Relaxed structures: Be17Zr2

One point defect at a time was put into Be17Zr2: Be vacancy (10-fold site); Be vacancy (12-fold site); Zr vacancy. The perfect cell has 38 atoms. Its lattice was held, and the atoms relaxed.

A neutral Be vacancy (10-fold site) in Be17Zr2 (R-3m), 38-atom cell, relaxed in r2SCAN:
{"group": "C2/m", "cell": {"a": 13.009, "b": 7.511, "c": 8.505, "beta": 120.66}, "sites": [["Be", "2a", 0, 0, 0], ["Be", "4e", 0.25, 0.25, 0], ["Be", "4f", 0.25, 0.25, 0.5], ["Be", "4i", 0.1687, 0.5, 0.0076], ["Be", "4i", 0.1701, 0, 0.5128], ["Be", "4i", 0.2036, 0.5, 0.6036], ["Be", "4i", 0.204, 0, 0.1075], ["Be", "8j", 0.0781, 0.2537, 0.4851], ["Be", "8j", 0.0791, 0.2495, 0.987], ["Be", "8j", 0.104, 0.3582, 0.7467], ["Be", "8j", 0.1068, 0.1426, 0.2504], ["Be", "8j", 0.2477, 0.2181, 0.7471], ["Zr", "4i", 0.0812, 0, 0.7418], ["Zr", "4i", 0.0835, 0.5, 0.2398]]}

A neutral Be vacancy (12-fold site) in Be17Zr2 (R-3m), 38-atom cell, relaxed in r2SCAN:
{"group": "C2", "cell": {"a": 13.009, "b": 7.511, "c": 8.505, "beta": 120.66}, "sites": [["Be", "2a", 0, 0.2873, 0], ["Be", "2a", 0, 0.7131, 0], ["Be", "2b", 0, 0.2118, 0.5], ["Be", "4c", 0.0005, 0.2504, 0.7507], ["Be", "4c", 0.0024, 0.7509, 0.7472], ["Be", "4c", 0.0465, 0.0013, 0.1448], ["Be", "4c", 0.0493, 0.4938, 0.646], ["Be", "4c", 0.0783, 0.5017, 0.2387], ["Be", "4c", 0.0829, 0.0041, 0.7442], ["Be", "4c", 0.1425, 0.6415, 0.5004], ["Be", "4c", 0.1428, 0.8568, 0.9999], ["Be", "4c", 0.1434, 0.3566, 0.5], ["Be", "4c", 0.1437, 0.1443, 0.0013], ["Be", "4c", 0.1711, 0.7491, 0.2679], ["Be", "4c", 0.1719, 0.2502, 0.7651], ["Be", "4c", 0.1726, 0.25, 0.2654], ["Be", "4c", 0.1732, 0.7504, 0.7665], ["Be", "4c", 0.2491, 0.5003, 0.7489], ["Zr", "4c", 0.1641, 0.9968, 0.5072], ["Zr", "4c", 0.1686, 0.5021, 0.0061]]}

A neutral Zr vacancy in Be17Zr2 (R-3m), 38-atom cell, relaxed in r2SCAN:
{"group": "R3m", "cell": {"a": 7.511, "c": 21.948}, "sites": [["Be", "3a", 0, 0, 0.0515], ["Be", "3a", 0, 0, 0.4515], ["Be", "3a", 0, 0, 0.5489], ["Be", "3a", 0, 0, 0.9524], ["Be", "9b", 0.0034, 0.5017, 0.4207], ["Be", "9b", 0.1673, 0.3347, 0.4131], ["Be", "9b", 0.1683, 0.3366, 0.5822], ["Be", "9b", 0.1686, 0.3373, 0.9113], ["Be", "9b", 0.1715, 0.3431, 0.2563], ["Be", "9b", 0.1717, 0.3435, 0.0817], ["Be", "18c", 0.0397, 0.3669, 0.1665], ["Be", "18c", 0.0491, 0.3819, 0.6668], ["Zr", "3a", 0, 0, 0.3305], ["Zr", "3a", 0, 0, 0.6688], ["Zr", "3a", 0, 0, 0.8315]]}
